Relaxed structures: PbO

Sheets with different numbers of (001) layers were taken from layered PbO, stacked as in the bulk. Each sheet stands free in vacuum, and its atoms and in-plane lattice relaxed.

A sheet of PbO (P4/nmm), 5 layers, relaxed in rev-vdW-DF2 (VASP):
20
Lattice="4.0162 0 0 0 4.0162 0 0 0 35.236" pbc="T T F"
Pb 2.008 0 6.085
O 0 0 7.287
O 2.008 2.008 7.287
Pb 0 2.008 8.487
Pb 2.008 0 11.248
O 0 0 12.447
O 2.008 2.008 12.447
Pb 0 2.008 13.645
Pb 2.008 0 16.419
O 0 0 17.618
O 2.008 2.008 17.618
Pb 0 2.008 18.817
Pb 2.008 0 21.591
O 0 0 22.789
O 2.008 2.008 22.789
Pb 0 2.008 23.988
Pb 2.008 0 26.749
O 0 0 27.949
O 2.008 2.008 27.949
Pb 0 2.008 29.151
